Relaxed structures from a DFT study of Fe on Ga's site in GaP (F-43m)

They can include metastable forms and reference structures, such as a clean host or a free molecule. Learned potentials proposed many of the starting structures, and made any amorphous part.

A periodic cell (FeGa26P27, charge -1, atomic moments summing to 1.8 μB), relaxed in r2SCAN:
54
Lattice="-8.178 0 8.178 0 8.178 8.178 -8.178 8.178 0" pbc="T T T"
Fe -8.173 8.178 0.008
P -4.089 4.083 4.089
P -6.809 6.813 4.084
P -9.529 9.542 4.08
Ga -2.731 2.716 5.448
Ga -8.174 8.176 5.444
Ga -5.452 5.457 5.453
Ga -8.173 13.641 5.47
P -6.816 4.092 6.817
P -9.542 6.819 6.815
P -4.08 6.814 6.809
P -12.278 9.542 6.827
P -6.809 9.538 6.812
P -9.546 12.249 6.809
Ga -8.178 5.457 8.178
Ga -10.914 8.176 8.183
Ga -5.442 8.176 8.173
Ga -13.655 10.901 8.207
Ga -8.178 10.902 8.178
Ga -10.879 13.645 8.183
Ga -5.479 13.646 8.168
P -9.429 15.019 9.438
P -9.539 4.091 9.539
P -12.277 6.814 9.547
P -6.811 6.819 9.544
P -15.052 9.487 9.49
P -9.544 9.538 9.545
P -4.076 9.543 9.53
P -12.262 12.276 9.544
P -6.809 12.251 9.546
Ga -10.906 5.457 10.901
Ga -13.653 8.216 10.885
Ga -8.182 8.176 10.912
Ga -16.328 10.904 10.882
Ga -10.91 10.908 10.911
Ga -5.447 10.895 10.906
Ga -13.623 13.636 10.91
Ga -8.185 13.639 10.886
Ga -10.851 16.352 10.852
P -9.547 6.812 12.272
P -12.265 9.539 12.269
P -6.825 9.543 12.276
P -14.988 12.274 12.271
P -9.544 12.273 12.266
P -12.265 15.013 12.269
Ga -13.621 10.909 13.625
Ga -10.909 13.634 13.626
Ga -10.878 8.215 13.651
Ga -5.506 8.174 13.682
Ga -8.206 10.9 13.653
P -9.473 9.478 15.049
P -12.268 12.274 14.994
P -15.109 15.023 15.097
Ga -10.874 10.896 16.324

A periodic cell (FeGa26P27, charge -1, atomic moments summing to 3.5 μB), relaxed in r2SCAN:
54
Lattice="-8.178 0 8.178 0 8.178 8.178 -8.178 8.178 0" pbc="T T T"
Ga -5.455 2.732 2.723
P -4.089 4.09 4.089
P -6.816 6.819 4.086
P -9.544 9.544 4.085
Ga -5.454 5.46 5.45
Ga -8.181 8.184 5.447
Ga -2.724 2.731 5.454
P -6.811 4.088 6.812
P -9.538 6.814 6.815
P -4.091 6.818 6.816
P -12.271 9.547 6.814
P -6.813 9.54 6.816
P -9.541 12.273 6.818
Ga -8.178 5.447 8.178
Ga -10.908 8.183 8.173
Ga -5.447 8.183 8.183
Ga -13.647 10.894 8.2
Ga -8.178 10.91 8.178
Ga -10.903 13.642 8.196
Fe -8.172 16.329 8.182
P -9.543 4.089 9.545
P -12.265 6.82 9.541
P -6.816 6.814 9.542
P -15.02 9.509 9.512
P -9.54 9.54 9.541
P -4.083 9.547 9.544
P -12.271 12.263 9.544
P -6.815 12.274 9.539
P -9.538 15.015 9.516
Ga -10.904 5.46 10.904
Ga -13.64 8.207 10.892
Ga -8.174 8.184 10.909
Ga -16.341 10.892 10.889
Ga -10.907 10.908 10.909
Ga -13.63 13.627 10.906
Ga -8.196 13.65 10.888
Ga -10.899 16.342 10.896
P -9.538 6.819 12.269
P -12.264 9.542 12.269
P -6.81 9.544 12.273
P -14.995 12.265 12.267
P -9.536 12.265 12.269
P -12.266 14.988 12.268
Ga -10.891 8.204 13.644
Ga -13.625 10.908 13.625
Ga -8.194 10.89 13.648
Ga -16.34 13.649 13.644
Ga -10.903 13.626 13.628
Ga -13.636 16.342 13.639
P -9.51 9.503 15.029
P -12.26 12.262 14.992
P -14.997 15.012 15.017
Ga -10.885 10.892 16.334
Ga -13.63 13.642 16.336

A periodic cell (FeGa26P27, charge +1), relaxed in r2SCAN:
54
Lattice="-8.178 0 8.178 0 8.178 8.178 -8.178 8.178 0" pbc="T T T"
Ga -2.71 2.717 0.03
Ga -5.449 5.461 0.027
Ga -2.731 0.034 2.729
Ga -5.45 2.741 2.73
Ga -0.031 2.721 2.712
Ga -8.156 5.46 2.728
Ga -2.732 5.461 2.731
Ga -5.465 8.178 2.712
P -4.088 4.094 4.09
P -6.816 6.823 4.093
P -9.54 9.539 4.099
Ga -5.447 0.033 5.447
Ga -2.73 2.741 5.448
Ga -5.448 5.46 5.444
Ga -0.025 5.462 5.449
Ga -8.15 2.717 5.468
Ga -10.895 5.452 5.461
Ga -8.177 8.181 5.46
Ga -2.71 8.18 5.469
Ga -5.454 10.902 5.456
P -6.816 4.099 6.815
P -9.538 6.817 6.817
P -4.096 6.824 6.814
P -12.258 9.539 6.816
P -6.815 9.542 6.817
P -9.538 12.263 6.819
Ga -5.466 2.722 8.146
Ga -2.729 5.463 8.15
Ga -8.177 5.464 8.178
Ga -10.895 8.182 8.178
Ga -5.46 8.182 8.178
Ga -8.177 10.902 8.178
Fe -8.17 16.296 8.183
P -15.108 9.441 9.424
P -9.54 4.101 9.541
P -12.259 6.825 9.541
P -6.816 6.817 9.54
P -9.538 9.543 9.54
P -4.098 9.54 9.542
P -12.27 12.258 9.548
P -6.818 12.264 9.539
P -9.473 15.075 9.47
Ga -5.46 5.454 10.896
Ga -8.178 8.182 10.896
Ga -10.899 10.902 10.902
P -9.541 6.824 12.263
P -6.815 9.539 12.259
P -12.266 9.554 12.268
P -14.986 12.258 12.264
P -9.546 12.258 12.273
P -12.265 14.973 12.268
P -12.261 12.258 14.989
P -9.418 9.434 15.117
P -15.06 15.074 15.063

A periodic cell (FeGa26P27, charge +1, atomic moments summing to 2.1 μB), relaxed in r2SCAN:
54
Lattice="-8.178 0 8.178 0 8.178 8.178 -8.178 8.178 0" pbc="T T T"
Ga -2.736 0.043 2.728
Ga -5.46 2.745 2.726
Ga -0.014 2.711 2.722
Ga -8.164 5.479 2.724
Ga -5.427 8.177 2.754
P -4.088 4.089 4.09
P -6.803 6.809 4.097
P -9.537 9.538 4.101
Ga -5.445 0.042 5.447
Ga -2.72 2.746 5.453
Ga -5.457 5.442 5.459
Ga -10.9 5.461 5.455
Ga -8.171 8.173 5.457
Ga -5.459 10.904 5.46
P -6.824 4.064 6.822
P -9.534 6.81 6.819
P -4.096 6.815 6.801
P -12.247 9.54 6.818
P -6.821 9.54 6.823
P -9.538 12.282 6.822
Fe -8.172 0.014 8.179
Ga -5.455 2.71 8.165
Ga -8.176 5.448 8.18
Ga -13.619 5.474 8.187
Ga -2.731 5.48 8.159
Ga -10.898 8.171 8.184
Ga -5.458 8.172 8.172
Ga -8.174 10.919 8.181
Ga -2.726 10.887 8.181
P -9.533 4.065 9.532
P -6.819 6.812 9.54
P -14.998 9.427 9.526
P -9.534 9.541 9.533
P -4.108 9.541 9.539
P -12.268 12.263 9.548
P -6.811 12.286 9.538
P -9.513 15.059 9.498
P -12.258 6.81 9.555
Ga -10.897 5.443 10.898
Ga -5.458 5.459 10.9
Ga -8.184 8.176 10.899
Ga -10.896 10.904 10.897
P -9.552 6.815 12.261
P -6.819 9.538 12.257
P -12.266 9.56 12.269
P -14.989 12.265 12.272
P -9.547 12.267 12.264
P -12.267 14.991 12.266
Ga -8.201 5.484 13.634
Ga -10.92 8.19 13.613
Ga -8.176 10.89 13.632
P -9.528 9.441 15.018
P -12.263 12.262 14.985
P -15.011 15.055 15.043

A periodic cell (FeGa26P27, charge +1, atomic moments summing to 3.6 μB), relaxed in r2SCAN:
54
Lattice="-8.178 0 8.178 0 8.178 8.178 -8.178 8.178 0" pbc="T T T"
Ga -5.444 5.448 0.011
Ga -2.724 0.037 2.724
Ga -5.45 2.733 2.73
Ga -8.168 5.448 2.735
Ga -2.732 5.463 2.733
P -4.089 4.082 4.089
P -6.816 6.814 4.09
P -9.534 9.538 4.092
Ga -2.729 2.734 5.447
Ga -0.011 5.45 5.444
Ga -5.447 5.463 5.444
Ga -5.454 0.037 5.453
Ga -8.168 2.74 5.455
Ga -10.898 5.463 5.458
Ga -8.176 8.182 5.455
Ga -5.452 10.906 5.454
P -6.813 4.097 6.814
P -9.538 6.818 6.819
P -4.091 6.812 6.816
P -12.264 9.539 6.821
P -6.815 9.54 6.817
P -9.544 12.256 6.813
Ga -10.901 2.74 8.19
Ga -5.454 2.741 8.166
Ga -8.178 5.462 8.179
Ga -2.733 5.451 8.166
Ga -10.902 8.182 8.18
Ga -5.454 8.182 8.175
Ga -8.179 10.907 8.177
Fe -8.173 16.328 8.182
P -9.542 4.097 9.544
P -12.264 6.813 9.54
P -6.816 6.818 9.539
P -15.026 9.51 9.507
P -9.54 9.54 9.54
P -4.092 9.538 9.536
P -6.813 12.255 9.543
P -9.526 14.989 9.527
P -12.272 12.26 9.552
Ga -8.188 2.742 10.902
Ga -5.457 5.463 10.898
Ga -13.631 8.188 10.903
Ga -8.181 8.182 10.9
Ga -10.902 10.905 10.904
P -9.539 6.813 12.266
P -12.265 9.546 12.269
P -6.821 9.537 12.265
P -14.982 12.261 12.263
P -9.55 12.26 12.274
P -12.266 14.983 12.268
Ga -10.901 8.187 13.633
P -9.499 9.502 15.035
P -12.258 12.26 14.984
P -15.006 14.988 15.008

A periodic cell (FeGa26P27, charge -3, atomic moments summing to 1.9 μB), relaxed in r2SCAN:
54
Lattice="-8.178 0 8.178 0 8.178 8.178 -8.178 8.178 0" pbc="T T T"
P -4.086 4.085 4.091
P -6.815 6.808 4.073
P -9.544 9.534 4.081
Ga -8.173 8.175 5.439
Ga -5.46 5.458 5.46
Ga -10.894 10.901 5.461
P -6.809 4.061 6.815
P -9.54 6.805 6.816
P -4.073 6.807 6.819
P -12.275 9.536 6.812
P -6.809 9.543 6.815
P -9.541 12.286 6.816
Fe -8.196 0.108 8.162
Ga -8.179 5.424 8.177
Ga -10.918 8.175 8.182
Ga -5.437 8.175 8.177
Ga -13.658 10.853 8.242
Ga -8.175 10.927 8.18
Ga -10.841 13.69 8.25
P -9.396 15.125 9.408
P -9.541 4.06 9.546
P -12.282 6.809 9.542
P -6.815 6.803 9.54
P -15.06 9.434 9.476
P -9.542 9.543 9.545
P -4.077 9.535 9.547
P -12.264 12.269 9.539
P -6.811 12.288 9.544
Ga -8.249 13.689 10.845
Ga -10.895 5.458 10.896
Ga -13.663 8.227 10.873
Ga -8.18 8.175 10.916
Ga -16.294 10.852 10.877
Ga -10.921 10.912 10.926
Ga -5.46 10.901 10.896
Ga -13.617 13.615 10.915
Ga -10.847 16.285 10.85
P -9.534 6.806 12.283
P -12.263 9.52 12.27
P -6.808 9.533 12.278
P -14.994 12.269 12.268
P -9.538 12.27 12.267
P -12.266 14.999 12.269
Ga -13.61 10.912 13.612
Ga -8.23 10.863 13.649
Ga -10.915 13.612 13.619
Ga -10.873 8.217 13.658
Ga -16.283 13.688 13.693
Ga -13.684 16.285 13.688
P -9.493 9.465 15.036
P -12.269 12.27 14.996
P -15.129 15.126 15.137
Ga -10.882 10.863 16.3
Ga -13.69 13.69 16.286

A periodic cell (FeGa26P27, charge -2, atomic moments summing to 2.6 μB), relaxed in r2SCAN:
54
Lattice="-8.178 0 8.178 0 8.178 8.178 -8.178 8.178 0" pbc="T T T"
P -4.088 4.096 4.09
P -6.816 6.815 4.078
P -9.543 9.542 4.084
Ga -8.177 8.179 5.441
Ga -5.458 5.465 5.456
Ga -10.9 10.907 5.455
P -6.812 4.084 6.815
P -9.541 6.813 6.814
P -4.077 6.814 6.816
P -12.272 9.542 6.813
P -6.812 9.541 6.815
P -9.54 12.277 6.816
Ga -8.177 5.445 8.179
Ga -10.914 8.18 8.179
Ga -5.441 8.179 8.177
Ga -13.656 10.878 8.214
Ga -8.178 10.915 8.178
Ga -10.874 13.658 8.223
Fe -8.176 16.345 8.179
P -9.542 4.084 9.543
P -12.277 6.815 9.54
P -6.812 6.814 9.544
P -15.053 9.487 9.481
P -9.541 9.541 9.544
P -4.083 9.542 9.546
P -12.269 12.264 9.538
P -6.815 12.277 9.541
P -9.48 15.052 9.483
Ga -10.899 5.465 10.898
Ga -13.66 8.226 10.874
Ga -8.178 8.179 10.916
Ga -16.32 10.877 10.877
Ga -10.913 10.912 10.914
Ga -5.456 10.909 10.9
Ga -13.624 13.622 10.911
Ga -8.223 13.658 10.875
Ga -10.877 16.318 10.877
P -9.539 6.814 12.28
P -12.266 9.535 12.268
P -6.81 9.542 12.273
P -14.996 12.264 12.264
P -9.536 12.263 12.272
P -12.266 14.995 12.268
Ga -13.62 10.912 13.621
Ga -10.909 13.621 13.624
Ga -10.874 8.224 13.661
Ga -8.213 10.877 13.657
Ga -16.312 13.657 13.66
Ga -13.656 16.318 13.657
P -12.263 12.263 14.997
P -9.479 9.486 15.054
P -15.052 15.052 15.052
Ga -10.877 10.877 16.32
Ga -13.659 13.658 16.311

A periodic cell (FeGa26P27, atomic moments summing to 0.9 μB), relaxed in r2SCAN:
54
Lattice="-8.178 0 8.178 0 8.178 8.178 -8.178 8.178 0" pbc="T T T"
Ga -2.706 0.022 2.707
Ga -5.462 2.733 2.728
Ga -8.182 5.473 2.721
Ga -5.441 8.186 2.746
Ga -8.171 10.877 2.718
P -4.086 4.082 4.09
P -6.804 6.805 4.097
P -9.544 9.541 4.1
Ga -5.48 0.024 5.479
Ga -2.726 2.735 5.462
Ga -5.461 5.433 5.461
Ga -10.91 5.457 5.455
Ga -8.175 8.172 5.451
Ga -5.458 10.905 5.459
P -6.827 4.062 6.827
P -9.538 6.811 6.82
P -4.094 6.806 6.805
P -12.263 9.537 6.825
P -6.818 9.533 6.823
P -9.539 12.275 6.823
Fe -8.18 0.036 8.186
Ga -8.182 5.443 8.183
Ga -13.646 5.478 8.185
Ga -2.71 5.483 8.177
Ga -10.907 8.168 8.187
Ga -5.448 8.17 8.177
Ga -13.648 10.876 8.191
Ga -8.178 10.908 8.182
Ga -2.718 10.875 8.166
P -9.537 4.059 9.537
P -6.817 6.81 9.541
P -15.027 9.421 9.518
P -9.539 9.534 9.542
P -4.099 9.54 9.545
P -12.268 12.268 9.547
P -6.819 12.276 9.545
P -9.45 15.066 9.466
P -12.267 6.808 9.559
Ga -10.896 5.441 10.899
Ga -5.453 5.457 10.909
Ga -8.185 8.168 10.908
Ga -10.904 10.904 10.904
P -9.556 6.811 12.272
P -6.825 9.537 12.266
P -12.27 9.554 12.272
P -14.993 12.269 12.274
P -9.551 12.268 12.27
P -12.27 15.007 12.272
Ga -10.917 8.193 13.625
Ga -8.199 10.879 13.644
Ga -8.183 5.484 13.651
P -9.511 9.436 15.025
P -12.271 12.267 14.995
P -15.078 15.07 15.091

A periodic cell (FeGa26P27, atomic moments summing to 2.8 μB), relaxed in r2SCAN:
54
Lattice="-8.178 0 8.178 0 8.178 8.178 -8.178 8.178 0" pbc="T T T"
Fe -8.17 8.175 0.005
Ga -2.702 0.017 2.695
Ga -5.454 2.727 2.73
Ga -8.18 5.46 2.718
P -4.09 4.089 4.089
P -6.806 6.814 4.075
P -9.533 9.536 4.083
Ga -2.724 2.729 5.447
Ga -8.171 8.173 5.444
Ga -5.479 0.017 5.482
Ga -10.904 5.461 5.451
Ga -5.458 5.459 5.453
Ga -0.002 5.46 5.457
P -6.816 4.081 6.817
P -9.54 6.82 6.817
P -4.08 6.81 6.806
P -12.266 9.543 6.821
P -6.814 9.537 6.815
P -9.544 12.263 6.815
Ga -8.178 5.454 8.177
Ga -2.726 5.457 8.182
Ga -10.912 8.175 8.185
Ga -5.444 8.175 8.171
Ga -13.643 10.901 8.193
Ga -8.177 10.908 8.18
P -9.539 4.082 9.539
P -6.815 6.819 9.54
P -15.017 9.508 9.52
P -9.541 9.537 9.543
P -4.087 9.544 9.534
P -12.273 12.266 9.545
P -6.809 12.264 9.544
P -9.505 14.993 9.489
P -12.275 6.809 9.55
Ga -8.167 2.728 10.894
Ga -10.899 5.458 10.902
Ga -5.449 5.464 10.906
Ga -13.635 8.211 10.894
Ga -8.184 8.174 10.912
Ga -10.907 10.907 10.905
P -9.55 6.816 12.28
P -12.264 9.542 12.269
P -6.824 9.538 12.274
P -14.986 12.268 12.267
P -9.543 12.268 12.268
P -12.265 15.009 12.27
Ga -10.894 8.213 13.644
Ga -13.625 10.906 13.63
Ga -8.193 10.902 13.643
P -9.511 9.503 15.024
P -12.259 12.266 14.991
P -15.032 14.989 15.043
Ga -10.889 10.899 16.337
Ga -13.631 13.634 16.35

A periodic cell (FeGa26P27, atomic moments summing to 4.2 μB), relaxed in r2SCAN:
54
Lattice="-8.178 0 8.178 0 8.178 8.178 -8.178 8.178 0" pbc="T T T"
Ga -2.724 2.727 0.007
Ga -2.729 0.009 2.728
Ga -5.452 2.736 2.728
Ga -0.007 2.729 2.724
Ga -8.177 5.45 2.734
P -4.089 4.094 4.089
P -6.816 6.821 4.09
P -9.543 9.541 4.092
Ga -5.449 0.009 5.449
Ga -2.726 2.736 5.449
Ga -5.452 5.46 5.449
Ga -8.173 2.728 5.455
Ga -10.9 5.455 5.456
Ga -8.18 8.182 5.453
Ga -5.452 10.903 5.453
P -6.813 4.095 6.815
P -9.539 6.818 6.817
P -4.092 6.818 6.817
P -12.261 9.543 6.811
P -6.816 9.541 6.817
P -9.539 12.268 6.816
Ga -5.453 2.728 8.169
Ga -13.622 5.451 8.181
Ga -8.178 5.457 8.178
Ga -2.734 5.451 8.175
Ga -10.904 8.183 8.177
Ga -5.452 8.182 8.179
Ga -8.178 10.907 8.178
Fe -8.174 16.325 8.182
P -9.541 4.095 9.542
P -12.263 6.819 9.541
P -6.815 6.817 9.54
P -15.019 9.529 9.513
P -9.538 9.54 9.54
P -4.093 9.543 9.545
P -12.272 12.261 9.548
P -6.816 12.268 9.54
P -9.542 14.993 9.541
Ga -10.905 5.459 10.907
Ga -5.455 5.456 10.901
Ga -13.633 8.19 10.899
Ga -8.176 8.182 10.903
Ga -10.903 10.903 10.903
P -9.539 6.82 12.266
P -12.264 9.546 12.269
P -6.812 9.541 12.265
P -14.985 12.261 12.262
P -9.547 12.26 12.274
P -12.265 14.985 12.268
Ga -8.18 5.45 13.622
Ga -10.899 8.189 13.637
P -9.508 9.522 15.028
P -12.26 12.261 14.988
P -14.991 14.993 14.993

A periodic cell (FeGa63P64, charge -1, atomic moments summing to 3.5 μB), relaxed in r2SCAN:
128
Lattice="-10.904 0 10.904 0 10.904 10.904 -10.904 10.904 0" pbc="T T T"
P -4.088 4.088 4.088
P -6.816 6.815 4.088
P -9.542 9.543 4.079
P -12.268 12.266 4.078
Ga -8.186 8.185 5.445
Ga -10.905 10.905 5.44
Ga -13.623 13.625 5.447
Ga -5.453 5.452 5.452
P -6.816 4.087 6.816
P -9.542 6.813 6.812
P -4.088 6.815 6.816
P -12.266 9.541 6.813
P -6.815 9.54 6.812
P -14.994 12.266 6.811
P -9.541 12.266 6.812
P -12.266 14.995 6.812
Ga -8.185 5.448 8.183
Ga -10.906 8.176 8.176
Ga -5.449 8.183 8.182
Ga -13.631 10.903 8.176
Ga -8.177 10.905 8.176
Ga -16.358 13.626 8.182
Ga -10.902 13.632 8.175
Ga -13.623 16.362 8.184
P -9.539 4.079 9.542
P -12.265 6.811 9.542
P -6.814 6.812 9.541
P -14.993 9.54 9.541
P -9.541 9.539 9.54
P -4.085 9.54 9.541
P -17.723 12.269 9.54
P -12.267 12.267 9.54
P -6.814 12.266 9.542
P -14.994 14.996 9.541
P -9.54 14.994 9.541
P -12.266 17.728 9.544
Ga -10.904 5.439 10.904
Ga -13.631 8.176 10.902
Ga -8.177 8.176 10.906
Ga -16.365 10.904 10.903
Ga -10.904 10.904 10.904
Ga -5.443 10.904 10.905
Ga -19.095 13.613 10.928
Ga -13.632 13.632 10.905
Ga -8.176 13.632 10.903
Ga -16.357 16.356 10.912
Ga -10.904 16.365 10.904
Ga -13.62 19.096 10.927
Fe -10.902 21.8 10.905
P -20.459 12.242 12.243
P -12.26 20.466 12.243
P -12.269 4.08 12.266
P -14.993 6.812 12.267
P -9.542 6.811 12.266
P -17.723 9.541 12.267
P -12.267 9.539 12.268
P -6.815 9.54 12.267
P -14.994 12.266 12.267
P -9.541 12.267 12.268
P -4.085 12.269 12.268
P -17.717 14.993 12.264
P -12.267 14.994 12.267
P -6.814 14.996 12.267
P -14.997 17.717 12.265
P -9.542 17.728 12.264
Ga -13.623 5.448 13.625
Ga -16.36 8.184 13.625
Ga -10.901 8.176 13.631
Ga -19.095 10.928 13.612
Ga -13.631 10.906 13.632
Ga -8.177 10.902 13.632
Ga -21.788 13.608 13.607
Ga -16.36 13.631 13.632
Ga -10.906 13.632 13.633
Ga -5.45 13.626 13.625
Ga -19.081 16.35 13.629
Ga -13.633 16.36 13.632
Ga -8.185 16.362 13.624
Ga -16.355 19.079 13.632
Ga -10.926 19.104 13.607
Ga -13.619 21.786 13.613
P -12.265 6.813 14.996
P -14.993 9.54 14.996
P -9.541 9.541 14.996
P -17.716 12.262 14.993
P -12.266 12.266 14.996
P -6.814 12.266 14.996
P -20.448 14.988 14.988
P -14.991 14.99 14.994
P -9.542 14.995 14.996
P -17.721 17.716 14.993
P -12.265 17.722 14.989
P -14.995 20.445 14.994
Ga -19.079 13.629 16.349
Ga -13.623 8.184 16.362
Ga -16.356 10.911 16.356
Ga -10.903 10.905 16.368
Ga -13.632 13.629 16.363
Ga -8.185 13.625 16.361
Ga -21.798 16.356 16.356
Ga -16.356 16.355 16.356
Ga -10.914 16.356 16.356
Ga -19.08 19.08 16.359
Ga -13.632 19.08 16.353
Ga -16.356 21.799 16.356
P -12.266 9.543 17.729
P -14.994 12.261 17.72
P -9.54 12.266 17.73
P -17.719 14.99 17.719
P -12.263 14.987 17.724
P -20.446 17.722 17.723
P -14.99 17.716 17.72
P -17.716 20.445 17.718
Ga -13.616 10.928 19.101
Ga -16.351 13.631 19.08
Ga -10.924 13.607 19.106
Ga -13.631 16.35 19.083
Ga -19.078 16.359 19.08
Ga -21.788 19.104 19.104
Ga -16.357 19.079 19.08
Ga -19.092 21.786 19.098
P -14.994 14.992 20.449
P -17.714 17.716 20.447
P -12.252 12.241 20.471
P -20.453 20.465 20.468
Ga -13.615 13.612 21.783
Ga -16.355 16.356 21.8
Ga -19.091 19.096 21.784

A periodic cell (FeGa63P64, charge +1, atomic moments summing to 3.6 μB), relaxed in r2SCAN:
128
Lattice="-10.904 0 10.904 0 10.904 10.904 -10.904 10.904 0" pbc="T T T"
Fe 0 -0.001 0
Ga -5.454 5.455 0.005
Ga -8.18 8.184 0.003
Ga -2.718 0.018 2.717
Ga -5.453 2.732 2.727
Ga -8.177 5.456 2.727
Ga -10.901 8.183 2.724
P -4.09 4.087 4.09
P -6.816 6.816 4.089
P -9.541 9.543 4.089
P -12.26 12.266 4.091
Ga -10.898 5.456 5.45
Ga -5.452 0.012 5.452
Ga -8.178 2.731 5.451
Ga -2.727 2.731 5.451
Ga -5.452 5.46 5.452
Ga -0.006 5.455 5.453
Ga -13.631 8.181 5.454
Ga -8.179 8.182 5.452
Ga -10.901 10.906 5.459
Ga -5.453 10.903 5.452
P -6.815 4.087 6.814
P -9.543 6.816 6.817
P -4.088 6.816 6.815
P -12.269 9.539 6.814
P -6.817 9.539 6.816
P -14.992 12.264 6.816
P -9.537 12.27 6.815
P -12.268 14.989 6.816
Ga -8.187 0.017 8.186
Ga -10.906 2.728 8.184
Ga -5.452 2.731 8.176
Ga -13.627 5.452 8.181
Ga -8.176 5.459 8.175
Ga -2.728 5.455 8.176
Ga -16.354 8.181 8.177
Ga -10.905 8.183 8.179
Ga -5.454 8.181 8.178
Ga -0.004 8.183 8.179
Ga -13.629 10.905 8.179
Ga -8.179 10.906 8.178
Ga -10.903 13.632 8.178
P -9.542 4.09 9.541
P -12.268 6.815 9.54
P -6.817 6.815 9.543
P -14.994 9.539 9.539
P -9.542 9.541 9.541
P -4.09 9.543 9.54
P -17.717 12.266 9.548
P -12.268 12.267 9.54
P -6.815 12.27 9.537
P -14.992 14.989 9.54
P -9.537 14.993 9.537
P -12.266 17.715 9.541
Ga -13.624 2.727 10.902
Ga -8.185 2.728 10.904
Ga -10.904 5.461 10.904
Ga -5.451 5.455 10.898
Ga -13.629 8.183 10.903
Ga -8.18 8.184 10.905
Ga -2.724 8.184 10.899
Ga -16.349 10.906 10.908
Ga -10.904 10.909 10.904
Ga -5.458 10.906 10.9
Ga -13.629 13.632 10.905
Ga -8.179 13.632 10.903
Ga -10.904 16.355 10.904
P -20.465 12.245 12.248
P -12.267 4.09 12.265
P -14.991 6.815 12.265
P -9.54 6.815 12.268
P -17.718 9.543 12.267
P -12.267 9.541 12.266
P -6.814 9.539 12.268
P -14.993 12.27 12.271
P -9.54 12.267 12.268
P -4.092 12.267 12.259
P -17.721 14.99 12.265
P -12.271 14.994 12.271
P -6.816 14.989 12.268
P -14.994 17.719 12.269
P -9.542 17.715 12.266
P -12.251 20.452 12.25
Ga -10.904 2.729 13.623
Ga -13.633 5.459 13.632
Ga -8.181 5.452 13.627
Ga -16.356 8.182 13.629
Ga -10.903 8.184 13.628
Ga -5.454 8.182 13.63
Ga -19.085 10.91 13.627
Ga -13.63 10.906 13.629
Ga -8.18 10.905 13.628
Ga -16.359 13.633 13.631
Ga -10.905 13.632 13.629
Ga -13.633 16.36 13.633
P -12.265 6.815 14.991
P -14.992 9.539 14.992
P -9.539 9.539 14.993
P -17.72 12.265 14.992
P -12.271 12.27 14.993
P -6.816 12.264 14.991
P -20.447 14.99 14.991
P -14.995 14.991 14.996
P -9.54 14.989 14.991
P -17.721 17.715 14.99
P -12.269 17.719 14.994
P -14.988 20.443 14.988
Ga -10.908 10.906 16.349
Ga -13.63 8.182 16.354
Ga -8.178 8.181 16.353
Ga -19.081 13.634 16.353
Ga -13.631 13.633 16.36
Ga -16.356 16.362 16.356
P -12.268 9.543 17.718
P -14.993 12.264 17.719
P -9.549 12.266 17.716
P -17.716 14.992 17.717
P -12.264 14.991 17.72
P -20.443 17.719 17.717
P -14.99 17.714 17.721
P -17.724 20.442 17.724
Ga -13.627 10.91 19.085
Ga -16.353 13.633 19.081
Ga -19.08 16.36 19.079
P -14.991 14.99 20.447
P -17.718 17.719 20.442
P -12.247 12.243 20.464
P -20.462 20.452 20.461
